Relaxed structures: In2Si2O7

In In2Si2O7, a fraction x of the In atoms was replaced by Al. Every composition used one cell of 11 atoms with 2 of these sites, and the atoms and the lattice relaxed.

In2Si2O7 (C2/m), relaxed in r2SCAN-L (VASP):
{"group": "C2/m", "cell": {"a": 6.675, "b": 8.662, "c": 4.713, "beta": 102.75}, "sites": [["In", "4g", 0, 0.3076, 0], ["O", "2c", 0, 0, 0.5], ["O", "4i", 0.1107, 0.5, 0.2829], ["O", "8j", 0.2351, 0.1557, 0.2191], ["Si", "4i", 0.2198, 0, 0.4104]]}

In2Si2O7 (C2/m), relaxed in vdW-DF-cx (SIESTA):
{"group": "C2/m", "cell": {"a": 6.687, "b": 8.681, "c": 4.744, "beta": 102.15}, "sites": [["In", "4g", 0, 0.3049, 0], ["O", "2c", 0, 0, 0.5], ["O", "4i", 0.1054, 0.5, 0.2804], ["O", "8j", 0.2392, 0.159, 0.2241], ["Si", "4i", 0.2246, 0, 0.4127]]}

AlInSi2O7 (C2), relaxed in r2SCAN (VASP):
{"group": "C2", "cell": {"a": 6.403, "b": 8.175, "c": 4.598, "beta": 102.65}, "sites": [["Al", "2a", 0, 0.3213, 0], ["In", "2a", 0, 0.7074, 0], ["O", "2b", 0, 0.9354, 0.5], ["O", "4c", 0.1085, 0.503, 0.272], ["O", "4c", 0.1895, 0.1687, 0.2289], ["O", "4c", 0.2343, 0.348, 0.8047], ["Si", "4c", 0.219, 0.9982, 0.4105]]}

AlInSi2O7 (C2), relaxed in PBEsol (Quantum ESPRESSO):
{"group": "C2", "cell": {"a": 6.379, "b": 8.198, "c": 4.615, "beta": 102.58}, "sites": [["Al", "2a", 0, 0.3208, 0], ["In", "2a", 0, 0.7068, 0], ["O", "2b", 0, 0.9378, 0.5], ["O", "4c", 0.1056, 0.5031, 0.2715], ["O", "4c", 0.1933, 0.1694, 0.2274], ["O", "4c", 0.235, 0.3461, 0.8035], ["Si", "4c", 0.2211, 0.9987, 0.4098]]}

AlInSi2O7 (C2), relaxed in LDA (GPAW):
{"group": "C2", "cell": {"a": 6.326, "b": 8.141, "c": 4.596, "beta": 102.41}, "sites": [["Al", "2a", 0, 0.3208, 0], ["In", "2a", 0, 0.7074, 0], ["O", "2b", 0, 0.9367, 0.5], ["O", "4c", 0.1037, 0.5034, 0.2701], ["O", "4c", 0.1945, 0.1704, 0.2269], ["O", "4c", 0.2342, 0.3449, 0.8035], ["Si", "4c", 0.2228, 0.9988, 0.4102]]}

AlInSi2O7 (C2), relaxed in r2SCAN-L (VASP):
{"group": "C2", "cell": {"a": 6.416, "b": 8.183, "c": 4.592, "beta": 102.62}, "sites": [["Al", "2a", 0, 0.3214, 0], ["In", "2a", 0, 0.7079, 0], ["O", "2b", 0, 0.9341, 0.5], ["O", "4c", 0.1089, 0.503, 0.2715], ["O", "4c", 0.189, 0.1689, 0.2289], ["O", "4c", 0.2334, 0.348, 0.8039], ["Si", "4c", 0.2186, 0.9984, 0.4107]]}

AlInSi2O7 (C2), relaxed in vdW-DF-cx (SIESTA):
{"group": "C2", "cell": {"a": 6.431, "b": 8.235, "c": 4.617, "beta": 102.11}, "sites": [["Al", "2a", 0, 0.3212, 0], ["In", "2a", 0, 0.7106, 0], ["O", "2b", 0, 0.9312, 0.5], ["O", "4c", 0.1064, 0.5033, 0.2691], ["O", "4c", 0.1917, 0.1706, 0.2305], ["O", "4c", 0.2306, 0.3454, 0.7991], ["Si", "4c", 0.221, 0.9992, 0.4121]]}

Al2Si2O7 (C2/m), relaxed in r2SCAN (VASP):
{"group": "C2/m", "cell": {"a": 5.989, "b": 7.973, "c": 4.63, "beta": 103.8}, "sites": [["Al", "4g", 0, 0.3137, 0], ["O", "2c", 0, 0, 0.5], ["O", "4i", 0.0862, 0.5, 0.2667], ["O", "8j", 0.2312, 0.1704, 0.2034], ["Si", "4i", 0.2342, 0, 0.4001]]}

Al2Si2O7 (C2/m), relaxed in r2SCAN-L (VASP):
{"group": "C2/m", "cell": {"a": 6.006, "b": 7.972, "c": 4.628, "beta": 103.98}, "sites": [["Al", "4g", 0, 0.3138, 0], ["O", "2c", 0, 0, 0.5], ["O", "4i", 0.0866, 0.5, 0.2662], ["O", "8j", 0.2315, 0.1705, 0.2033], ["Si", "4i", 0.2335, 0, 0.4001]]}

Al2Si2O7 (C2/m), relaxed in vdW-DF-cx (SIESTA):
{"group": "C2/m", "cell": {"a": 5.908, "b": 8.131, "c": 4.655, "beta": 101.85}, "sites": [["Al", "4g", 0, 0.3111, 0], ["O", "2c", 0, 0, 0.5], ["O", "4i", 0.0808, 0.5, 0.2666], ["O", "8j", 0.2352, 0.173, 0.2058], ["Si", "4i", 0.2434, 0, 0.3969]]}
